Tetragonal Gd2Ru2O7 from first principles

The starting structure is Materials Project mp-505216.

VASP relaxed the atoms and the lattice in PBE+U, with PBE PAW potentials (O, Ru_pv, Gd), a 520 eV cutoff, Gaussian smearing of 0.05 eV, U = 6 eV on Gd f and 4×4×4 k-points along the computed cell's own vectors. The spins are collinear and spin–orbit coupling is left out, so no moment has an orbital part. An atom's moment is the part within a sphere round it, so the atoms' moments needn't add up to the cell's. In a test, a search of spin orders like the one below ended with antiparallel spins for three in four known antiferromagnets, and with parallel ones for seven in eight ferromagnets.

Computing times, on virtual CPUs of a shared Intel Xeon server
Method | k-points | Work | Runs | Total CPU time
PBE+U (VASP) | 4×4×4 | 1 cell of 22 atoms, relaxed | 6 | 5.5 h
A total includes any relaxation, mostly from another method's geometry, and further runs for band edges, spin states, other properties or references, whose cells and meshes can differ.

The relaxed crystal lies within 0.1 Å of the higher symmetry Fd-3m. In a test of crystals so near a higher symmetry, about one in twenty had stopped over 1 meV per atom short of its minimum. The PBE+U formation energy is against the pure elements, each relaxed by the same method. It includes the fitted corrections of Wang et al. (2021) that the Materials Project uses: −0.687 eV for each O. In a test on known compounds, such values lay typically 0.05 eV per atom from measured enthalpies, and over 0.18 in one case of ten. It doesn't show whether the crystal is stable against other compounds.

The crystal is tetragonal (I41/amd). Its 22-atom cell in fractional coordinates:
a, b, c = 7.283, 7.283, 7.29 Å; α, β, γ = 119.97°, 119.97°, 90°
O 0.4563 0.5437 0.5
O 0.2885 0.2885 0.5771
O 0.7115 0.7115 0.4229
O 0.7063 0.2937 0
O 0.2937 0.2937 0
O 0.7063 0.7063 0
O 0.4563 0.9563 0.5
O 0.4615 0.9615 0.9229
O 0.0385 0.5385 0.0771
O 0.0437 0.5437 0.5
O 0.2937 0.7063 0
O 0.0437 0.9563 0.5
O 0 0 0
O 0.75 0.25 0.5
Ru 0.875 0.625 0.25
Ru 0.375 0.625 0.25
Ru 0.375 0.125 0.75
Ru 0.375 0.625 0.75
Gd 0.375 0.125 0.25
Gd 0.875 0.125 0.25
Gd 0.875 0.625 0.75
Gd 0.875 0.125 0.75

Spin moments in μB, in the same order of atoms:
PBE+U: 0.00 −0.09 0.09 0.00 0.00 0.00 0.00 −0.09 0.09 0.00 0.00 0.00 0.00 0.00 1.34 1.34 −1.34 −1.34 6.83 6.83 −6.83 −6.83

Net spin moment of the 22-atom cell: PBE+U gives 0.00 μB
Formation energy: PBE+U gives −2.583 eV/atom
Volume: PBE+U gives 12.44 Å³ per atom

In PBE+U the state given has antiparallel spins that cancel, and no gap or one of under 0.1 eV. Its spins started with sizes of 2 μB on Ru and 7 μB on Gd. The crystal was first relaxed from a start with parallel spins, and two other patterns of signs were then tried at that geometry. The lower lay 34 meV per atom of Gd or Ru below the first state, so it was relaxed in its turn and is the one given. The first had parallel spins, with a net moment of 35.99 μB for this cell. An order that wasn't tried may lie lower. The relaxation kept the symmetry of the atoms and their starting spins. Any distortions of under 0.02 Å were then averaged out.